Relaxed structures: V3WSi2C6

The V and W atoms of V3WSi2C6 were arranged in different patterns on the sites that they share. All patterns used one cell of 24 atoms with 8 of these sites, and the atoms and the lattice relaxed.

V3WSi2C6 (P3m1), P3m1 order with 0% unlike pairs, relaxed in PBEsol (VASP):
{"group": "P3m1", "cell": {"a": 3.11, "c": 16.017}, "sites": [["C", "1a", 0, 0, 0.4696], ["C", "1a", 0, 0, 0.7914], ["C", "1b", "1/3", "2/3", 0.2795], ["C", "1b", "1/3", "2/3", 0.9574], ["C", "1c", "2/3", "1/3", 0.1242], ["C", "1c", "2/3", "1/3", 0.6256], ["Si", "1b", "1/3", "2/3", 0.1569], ["Si", "1c", "2/3", "1/3", 0.5065], ["V", "1a", 0, 0, 0.6726], ["V", "1b", "1/3", "2/3", 0.8355], ["V", "1c", "2/3", "1/3", 0.9969], ["W", "1a", 0, 0, 0.3376]]}

V3WSi2C6 (P3m1), P3m1 order with 33% unlike pairs, relaxed in PBEsol (VASP):
{"group": "P3m1", "cell": {"a": 3.111, "c": 15.987}, "sites": [["C", "1a", 0, 0, 0.032], ["C", "1a", 0, 0, 0.7105], ["C", "1b", "1/3", "2/3", 0.2189], ["C", "1b", "1/3", "2/3", 0.5402], ["C", "1c", "2/3", "1/3", 0.385], ["C", "1c", "2/3", "1/3", 0.8669], ["Si", "1a", 0, 0, 0.8317], ["Si", "1c", "2/3", "1/3", 0.5047], ["V", "1b", "1/3", "2/3", 0.3383], ["V", "1b", "1/3", "2/3", 0.6658], ["V", "1c", "2/3", "1/3", 0.9928], ["W", "1a", 0, 0, 0.1594]]}

V3WSi2C6 (P3m1), P3m1 order with 17% unlike pairs, relaxed in PBEsol (VASP):
{"group": "P3m1", "cell": {"a": 3.114, "c": 15.966}, "sites": [["C", "1a", 0, 0, 0.4566], ["C", "1a", 0, 0, 0.798], ["C", "1b", "1/3", "2/3", 0.2861], ["C", "1b", "1/3", "2/3", 0.9643], ["C", "1c", "2/3", "1/3", 0.1297], ["C", "1c", "2/3", "1/3", 0.6127], ["Si", "1b", "1/3", "2/3", 0.1646], ["Si", "1c", "2/3", "1/3", 0.4916], ["V", "1a", 0, 0, 0.3314], ["V", "1b", "1/3", "2/3", 0.8417], ["V", "1c", "2/3", "1/3", 0.0034], ["W", "1a", 0, 0, 0.6738]]}

V3WSi2C6 (P3m1), P3m1 order with 8% unlike pairs, spin-polarized, relaxed in PBEsol (VASP):
{"group": "P3m1", "cell": {"a": 3.109, "c": 32.059}, "sites": [["C", "1a", 0, 0, 0.1115], ["C", "1a", 0, 0, 0.2719], ["C", "1a", 0, 0, 0.6006], ["C", "1a", 0, 0, 0.7613], ["C", "1b", "1/3", "2/3", 0.1947], ["C", "1b", "1/3", "2/3", 0.4348], ["C", "1b", "1/3", "2/3", 0.6834], ["C", "1b", "1/3", "2/3", 0.9349], ["C", "1c", "2/3", "1/3", 0.0294], ["C", "1c", "2/3", "1/3", 0.3568], ["C", "1c", "2/3", "1/3", 0.5178], ["C", "1c", "2/3", "1/3", 0.8564], ["Si", "1b", "1/3", "2/3", 0.2542], ["Si", "1b", "1/3", "2/3", 0.743], ["Si", "1c", "2/3", "1/3", 0.4175], ["Si", "1c", "2/3", "1/3", 0.9173], ["V", "1a", 0, 0, 0.1711], ["V", "1a", 0, 0, 0.3346], ["V", "1a", 0, 0, 0.66], ["V", "1b", "1/3", "2/3", 0.4977], ["V", "1c", "2/3", "1/3", 0.0902], ["V", "1c", "2/3", "1/3", 0.5788], ["W", "1a", 0, 0, 0.8273], ["W", "1b", "1/3", "2/3", 0.0012]]}
